Relaxed structures: Ni2MnSn

Films of Ni2MnSn with (110) faces were cut to different thicknesses. Each has the bulk's composition, and bare surfaces. The in-plane lattice was held at the bulk's, and all atoms relaxed.

The (110) surface of Ni2MnSn (Fm-3m), 4.3 Å film, spin-polarized, relaxed in PBE (GPAW):
8
Lattice="4.2782 0 0 0 6.0503 0 0 0 15.1421" pbc="T T F"
Sn 2.139 0 6.245
Mn 2.139 3.025 6.506
Ni 0 1.541 6.706
Ni 0 4.51 6.706
Ni 2.139 1.485 8.436
Ni 2.139 4.566 8.436
Mn 0 0 8.636
Sn 0 3.025 8.897
